Relaxed structures: CdZnGeO4

In CdZnGeO4, one Ge atom in 4 was replaced by Si or Sn. All runs used one cell of 28 atoms, in which the atoms and the lattice relaxed.

CdZnGeO4 (I212121), relaxed in BLYP+U (VASP) (doubtful: it relaxed to a cell whose proportions differ from the given one's by over 8%):
{"group": "I2_12_12_1", "cell": {"a": 7.072, "b": 7.512, "c": 7.558}, "sites": [["Cd", "4b", 0.25, 0.3578, 0.5], ["Ge", "4a", 0.1489, 0, 0.75], ["O", "8d", 0.0034, 0.025, 0.9467], ["O", "8d", 0.2116, 0.2022, 0.2527], ["Zn", "4c", 0, 0.25, 0.0854]]}

Si substituting for Ge in CdZnGeO4 (I212121), 1 in 4, relaxed in r2SCAN (VASP):
28
Lattice="-6.9619 0 0 0 0.0484 6.9365 0 7.5488 0.0491" pbc="T T T"
Zn -1.725 1.342 0.017
O -3.26 0.109 0.236
O -3.734 3.715 0.258
Cd -6.939 5.625 0.671
Ge -4.192 0.012 1.734
O -5.127 1.514 1.7
O -1.852 2.3 1.745
Ge -2.815 3.787 1.759
O -1.852 5.273 1.772
O -5.127 6.059 1.818
Cd -6.939 1.948 2.847
O -3.734 3.858 3.259
O -3.26 7.464 3.282
Zn -5.247 5.084 3.547
Zn -1.725 6.231 3.501
O -6.784 3.881 3.848
O -0.24 7.498 3.767
Cd -3.412 1.885 4.165
Ge -6.256 0.036 5.202
O -5.316 1.531 5.202
Si -0.709 3.811 5.227
O -1.593 5.198 5.2
O -1.593 2.424 5.254
O -5.316 6.09 5.252
Cd -3.412 5.737 6.289
O -6.784 3.74 6.606
O -0.24 0.123 6.687
Zn -5.247 2.537 6.907

Si substituting for Ge in CdZnGeO4 (I212121), 1 in 4, relaxed in PBEsol (GPAW):
28
Lattice="-6.875 0 0 0 0.0391 7.0762 0 7.4859 0.0403" pbc="T T T"
Zn -1.704 1.332 0.012
O -3.228 0.089 0.244
O -3.679 3.695 0.264
Cd -6.857 5.58 0.663
O -5.093 1.529 1.716
Ge -4.151 0.01 1.769
O -1.796 2.25 1.751
Ge -2.767 3.753 1.789
O -1.796 5.256 1.827
O -5.093 5.976 1.862
Cd -6.857 1.925 2.915
O -3.679 3.81 3.315
O -3.228 7.416 3.334
Zn -5.186 5.043 3.602
Zn -1.704 6.174 3.567
O -0.226 7.445 3.837
O -6.706 3.824 3.926
Cd -3.371 1.869 4.229
Ge -6.161 0.029 5.307
O -5.215 1.541 5.334
Si -0.713 3.772 5.327
O -1.604 5.175 5.275
O -5.215 6.003 5.321
O -1.604 2.37 5.379
Cd -3.371 5.675 6.426
O -6.706 3.721 6.729
O -0.226 0.099 6.817
Zn -5.186 2.501 7.053

Sn substituting for Ge in CdZnGeO4 (I212121), 1 in 4, relaxed in r2SCAN (VASP):
28
Lattice="-7.1604 0 0 0 -0.0495 6.9601 0 7.5468 -0.0494" pbc="T T T"
Zn -5.312 2.475 0.044
O -3.377 0.063 0.227
O -3.75 3.672 0.208
Cd -0.007 5.694 0.777
Ge -4.272 -0.012 1.74
O -5.205 1.486 1.748
O -1.922 2.241 1.689
Ge -2.826 3.761 1.715
O -1.922 5.281 1.742
O -5.205 6.036 1.683
Cd -0.007 1.828 2.653
O -3.75 3.85 3.223
O -3.377 7.459 3.203
Zn -5.312 5.047 3.387
O -6.858 3.842 3.493
Zn -1.822 6.301 3.454
O -0.208 7.442 3.64
Cd -3.667 1.881 4.18
O -5.552 5.992 5.133
Ge -6.482 -0.037 5.22
O -1.742 2.091 5.212
Sn -0.665 3.736 5.195
O -1.742 5.381 5.179
O -5.552 1.481 5.258
Cd -3.667 5.592 6.211
O -0.208 0.031 6.751
Zn -1.822 1.171 6.937
O -6.858 3.63 6.898

Sn substituting for Ge in CdZnGeO4 (I212121), 1 in 4, relaxed in PBEsol (GPAW):
28
Lattice="-7.0179 0 0 0 -0.045 7.1727 0 7.4568 -0.0467" pbc="T T T"
Zn -5.212 2.428 0.04
O -3.317 0.046 0.246
O -3.666 3.645 0.229
Cd -0.006 5.625 0.759
O -1.853 2.179 1.718
Ge -4.191 -0.011 1.793
O -5.138 1.502 1.765
Ge -2.764 3.717 1.77
O -1.853 5.256 1.821
O -5.138 5.933 1.774
Cd -0.006 1.809 2.78
O -3.666 3.789 3.311
O -3.317 7.388 3.293
Zn -5.212 5.006 3.5
O -6.745 3.787 3.633
Zn -1.782 6.2 3.561
O -0.194 7.37 3.773
Cd -3.585 1.86 4.29
O -1.733 5.336 5.306
O -5.411 5.885 5.273
Ge -6.346 -0.034 5.379
O -5.411 1.504 5.439
O -1.733 2.053 5.407
Sn -0.649 3.695 5.356
Cd -3.585 5.529 6.423
O -0.194 0.02 6.94
O -6.745 3.602 7.08
Zn -1.782 1.189 7.151

Sn substituting for Ge in CdZnGeO4 (I212121), 1 in 4, relaxed in BLYP+U (VASP) (doubtful: it relaxed to a cell whose proportions differ from the given one's by over 8%):
28
Lattice="-7.1753 0 0 0 -0.0389 7.589 0 7.5501 -0.0423" pbc="T T T"
Zn -5.323 2.532 0.039
O -3.321 7.49 0.332
O -3.805 3.79 0.354
Cd -7.169 5.696 0.876
O -5.327 1.465 1.697
O -1.81 2.263 1.671
Ge -4.291 -0.01 1.897
Ge -2.816 3.765 1.876
O -1.81 5.268 2.081
O -5.327 6.066 2.055
Cd -7.169 1.834 2.876
O -3.321 0.04 3.421
O -3.805 3.74 3.398
Zn -5.323 4.999 3.713
Zn -1.826 6.354 3.764
O -6.812 3.734 3.973
O -0.273 0.023 4.154
Cd -3.67 1.882 4.618
O -1.873 5.347 5.443
O -5.467 6.016 5.448
Ge -6.485 -0.029 5.692
Sn -0.685 3.746 5.671
O -5.467 1.476 5.893
O -1.873 2.144 5.898
Cd -3.67 5.61 6.723
O -0.273 7.469 7.187
O -6.812 3.758 7.368
Zn -1.826 1.138 7.577
